Relaxed structures: CdGeN2

Films of CdGeN2 with (110) faces were cut to different thicknesses. Each has the bulk's composition, and bare surfaces. Indices refer to the conventional cell of the ordered crystal (I-42d). The in-plane lattice was held at the bulk's, and all atoms relaxed.

CdGeN2 (I-42d), relaxed in r2SCAN+D3(BJ):
{"group": "I-42d", "cell": {"a": 4.907, "c": 8.581}, "sites": [["Cd", "4a", 0, 0, 0], ["Ge", "4b", 0, 0, 0.5], ["N", "8d", 0.1818, 0.75, 0.625]]}

The (110) surface of CdGeN2 (I-42d), 3.5 Å film, relaxed in HSE06:
8
Lattice="5.5426 0.0237 0 -1.2306 5.4044 0 0 0 15.1766" pbc="T T F"
N 2.578 4.933 6.439
Cd 2.02 2.951 6.837
Ge 4.135 5.375 7.06
N 0.353 1.656 7.16
N -0.262 4.358 8.017
Ge 4.75 2.673 8.117
Cd 2.635 0.249 8.34
N 3.194 2.231 8.737

The (110) surface of CdGeN2 (I-42d), 3.5 Å film, relaxed in PBEsol:
8
Lattice="5.5545 -0.0003 0 -1.2566 5.4105 0 0 0 15.1766" pbc="T T F"
N 2.556 4.905 6.41
Cd 2.032 2.935 6.885
N 0.335 1.679 7.122
Ge 4.119 5.359 7.055
Ge 4.747 2.654 8.121
N -0.294 4.384 8.054
Cd 2.661 0.23 8.292
N 3.185 2.199 8.766

The (110) surface of CdGeN2 (I-42d), 3.5 Å film, relaxed in r2SCAN:
8
Lattice="5.5404 0.0421 0 -1.2121 5.4063 0 0 0 15.1766" pbc="T T F"
N 2.584 4.97 6.426
Cd 2.007 2.991 6.843
Ge 4.159 5.371 7.042
N 0.382 1.63 7.181
N -0.224 4.333 7.995
Ge 4.765 2.668 8.134
Cd 2.613 0.288 8.333
N 3.191 2.267 8.751

The (110) surface of CdGeN2 (I-42d), 3.5 Å film, relaxed in r2SCAN+D3(BJ):
8
Lattice="5.5186 0.0468 0 -1.2027 5.3861 0 0 0 15.1766" pbc="T T F"
N 2.576 4.953 6.414
Cd 2.01 2.973 6.83
Ge 4.149 5.357 7.033
N 0.375 1.633 7.163
N -0.226 4.326 8.013
Ge 4.75 2.664 8.143
Cd 2.611 0.28 8.346
N 3.178 2.26 8.762

The (110) surface of CdGeN2 (I-42d), 5.2 Å film, relaxed in HSE06:
12
Lattice="5.5426 0.0237 0 -1.2306 5.4044 0 0 0 16.904" pbc="T T F"
N 2.543 4.809 6.425
Cd 1.992 2.787 6.631
N 0.129 1.747 6.958
Ge 4.083 5.404 6.994
N -0.423 4.475 8.186
Cd 2.753 0.027 8.452
Ge -0.547 2.648 8.452
N 3.244 2.137 8.718
N 0.484 2.193 9.946
Ge 2.128 2.943 9.91
Cd 5.435 0.167 10.273
N 2.359 4.577 10.479

The (110) surface of CdGeN2 (I-42d), 5.2 Å film, relaxed in PBEsol:
12
Lattice="5.5545 -0.0003 0 -1.2566 5.4105 0 0 0 16.904" pbc="T T F"
N 2.515 4.791 6.418
Cd 1.988 2.773 6.686
N 0.108 1.763 6.935
Ge 4.072 5.387 6.984
N -0.431 4.49 8.196
Ge -0.559 2.65 8.452
Cd 1.527 5.405 8.452
N 3.232 2.109 8.708
Ge 2.121 2.931 9.92
N 0.456 2.201 9.968
Cd 5.452 0.142 10.218
N 2.349 4.582 10.486

The (110) surface of CdGeN2 (I-42d), 5.2 Å film, relaxed in r2SCAN:
12
Lattice="5.5404 0.0421 0 -1.2121 5.4063 0 0 0 16.904" pbc="T T F"
N 2.545 4.83 6.416
Cd 2.01 2.792 6.647
N 0.131 1.748 6.948
Ge 4.1 5.419 6.97
N -0.409 4.476 8.182
Cd 2.749 0.038 8.452
Ge -0.533 2.645 8.452
N 3.253 2.152 8.721
Ge 2.141 2.953 9.934
N 0.491 2.201 9.956
Cd 5.44 0.177 10.257
N 2.364 4.601 10.488

The (110) surface of CdGeN2 (I-42d), 5.2 Å film, relaxed in r2SCAN+D3(BJ):
12
Lattice="5.5186 0.0468 0 -1.2027 5.3861 0 0 0 16.904" pbc="T T F"
N 2.535 4.818 6.408
Cd 2.016 2.777 6.645
N 0.131 1.748 6.943
Ge 4.089 5.406 6.965
N -0.406 4.463 8.187
Cd 2.742 0.037 8.452
Ge -0.528 2.635 8.452
N 3.237 2.149 8.717
Ge 2.133 2.943 9.939
N 0.485 2.193 9.961
Cd 5.427 0.172 10.259
N 2.354 4.59 10.496

The (110) surface of CdGeN2 (I-42d), 6.9 Å film, relaxed in HSE06:
16
Lattice="5.5426 0.0237 0 -1.2306 5.4044 0 0 0 18.6313" pbc="T T F"
N 2.577 4.86 6.39
Cd 2.048 2.824 6.696
Ge 5.328 0.053 7.01
N 0.158 1.793 6.982
N -0.421 4.513 8.213
Cd 2.782 0.061 8.337
Ge -0.569 2.671 8.451
N 3.189 2.224 8.656
N 0.418 2.212 9.975
Ge 2.202 2.683 10.18
Cd 0.01 0.049 10.294
N 2.351 4.525 10.418
Ge 2.557 0.041 11.621
N 2.929 1.805 11.649
Cd 4.82 2.836 11.936
N -0.195 4.848 12.242

The (110) surface of CdGeN2 (I-42d), 6.9 Å film, relaxed in PBEsol:
16
Lattice="5.5545 -0.0003 0 -1.2566 5.4105 0 0 0 18.6313" pbc="T T F"
N 2.549 4.846 6.382
Cd 2.031 2.822 6.738
Ge 5.341 0.028 7.015
N 0.138 1.807 6.958
N -0.428 4.525 8.232
Cd 2.808 0.041 8.341
Ge -0.58 2.67 8.448
N 3.184 2.197 8.651
N 0.407 2.197 9.98
Ge 2.197 2.67 10.183
Cd 0.031 0.041 10.291
N 2.349 4.525 10.399
Ge 2.564 0.028 11.616
N 2.915 1.807 11.673
Cd 4.809 2.822 11.893
N -0.229 4.846 12.25

The (110) surface of CdGeN2 (I-42d), 6.9 Å film, relaxed in r2SCAN:
16
Lattice="5.5404 0.0421 0 -1.2121 5.4063 0 0 0 18.6313" pbc="T T F"
N 2.582 4.882 6.371
Cd 2.057 2.836 6.696
Ge 5.328 0.067 6.987
N 0.159 1.794 6.966
N -0.403 4.514 8.207
Cd 2.784 0.07 8.34
Ge -0.557 2.669 8.445
N 3.199 2.237 8.657
N 0.429 2.216 9.974
Ge 2.213 2.69 10.187
Cd 0.014 0.049 10.292
N 2.367 4.535 10.424
Ge 2.558 0.046 11.644
N 2.929 1.815 11.665
Cd 4.827 2.857 11.936
N -0.188 4.861 12.26

The (110) surface of CdGeN2 (I-42d), 6.9 Å film, relaxed in r2SCAN+D3(BJ):
16
Lattice="5.5186 0.0468 0 -1.2027 5.3861 0 0 0 18.6313" pbc="T T F"
N 2.571 4.869 6.365
Cd 2.058 2.822 6.693
Ge 5.307 0.073 6.982
N 0.158 1.793 6.961
N -0.401 4.501 8.211
Cd 2.776 0.067 8.344
Ge -0.551 2.659 8.445
N 3.188 2.231 8.658
N 0.428 2.207 9.973
Ge 2.208 2.683 10.187
Cd 0.017 0.043 10.287
N 2.358 4.524 10.421
Ge 2.547 0.049 11.649
N 2.917 1.817 11.671
Cd 4.818 2.846 11.938
N -0.188 4.846 12.266

The (110) surface of CdGeN2 (I-42d), 8.6 Å film, relaxed in HSE06:
20
Lattice="5.5426 0.0237 0 -1.2306 5.4044 0 0 0 20.3587" pbc="T T F"
N 2.526 4.835 6.385
Cd 2.012 2.797 6.705
N 0.124 1.757 6.987
Ge 4.054 5.425 6.988
N -0.451 4.474 8.182
Cd 2.758 0.027 8.378
Ge 4.94 2.659 8.453
N 3.158 2.203 8.67
N 0.392 2.186 9.979
Ge 2.179 2.696 10.179
Cd -1.194 5.375 10.179
N 2.271 4.552 10.38
N 2.881 1.853 11.689
Ge 2.84 0.014 11.906
Cd 4.91 2.735 11.981
N -0.148 4.856 12.176
Ge -0.056 0.252 13.371
N 2.629 4.91 13.372
Cd 2.043 2.836 13.654
N 0.173 1.874 13.974

The (110) surface of CdGeN2 (I-42d), 8.6 Å film, relaxed in PBEsol:
20
Lattice="5.5545 -0.0003 0 -1.2566 5.4105 0 0 0 20.3587" pbc="T T F"
N 2.495 4.824 6.374
Cd 1.993 2.799 6.748
N 0.107 1.77 6.973
Ge 4.037 5.405 6.997
N -0.459 4.483 8.2
Cd 2.778 0.009 8.375
Ge -0.612 2.633 8.46
N 3.151 2.176 8.664
N 0.38 2.173 9.995
Ge 2.176 2.684 10.179
Cd -1.213 5.376 10.179
N 2.267 4.549 10.363
N 2.891 1.848 11.695
Ge 2.851 0 11.899
Cd 4.917 2.703 11.983
N -0.172 4.844 12.159
Ge -0.054 0.256 13.362
N 2.598 4.906 13.385
Cd 2.023 2.836 13.611
N 0.163 1.888 13.984

The (110) surface of CdGeN2 (I-42d), 8.6 Å film, relaxed in r2SCAN:
20
Lattice="5.5404 0.0421 0 -1.2121 5.4063 0 0 0 20.3587" pbc="T T F"
N 2.53 4.857 6.362
Cd 2.016 2.81 6.7
N 0.125 1.755 6.971
Ge 4.07 5.438 6.964
N -0.433 4.47 8.171
Cd 2.756 0.038 8.371
Ge 4.948 2.672 8.446
N 3.165 2.216 8.666
N 0.4 2.188 9.978
Ge 2.188 2.705 10.179
Cd -1.169 5.372 10.179
N 2.287 4.564 10.38
N 2.885 1.864 11.693
Ge 2.844 0.024 11.913
Cd 4.914 2.755 11.988
N -0.124 4.86 12.187
Ge -0.048 0.254 13.395
N 2.647 4.929 13.388
Cd 2.047 2.849 13.659
N 0.169 1.886 13.996

The (110) surface of CdGeN2 (I-42d), 8.6 Å film, relaxed in r2SCAN+D3(BJ):
20
Lattice="5.5186 0.0468 0 -1.2027 5.3861 0 0 0 20.3587" pbc="T T F"
N 2.519 4.845 6.358
Cd 2.017 2.797 6.699
N 0.125 1.754 6.968
Ge 4.058 5.424 6.961
N -0.429 4.457 8.175
Cd 2.748 0.037 8.376
Ge 4.933 2.668 8.446
N 3.153 2.211 8.667
N 0.4 2.181 9.978
Ge 2.182 2.697 10.179
Cd -1.158 5.351 10.179
N 2.282 4.55 10.38
N 2.876 1.861 11.692
Ge 2.833 0.025 11.912
Cd 4.901 2.748 11.983
N -0.123 4.843 12.184
Ge -0.049 0.253 13.397
N 2.636 4.914 13.391
Cd 2.047 2.835 13.659
N 0.166 1.883 14
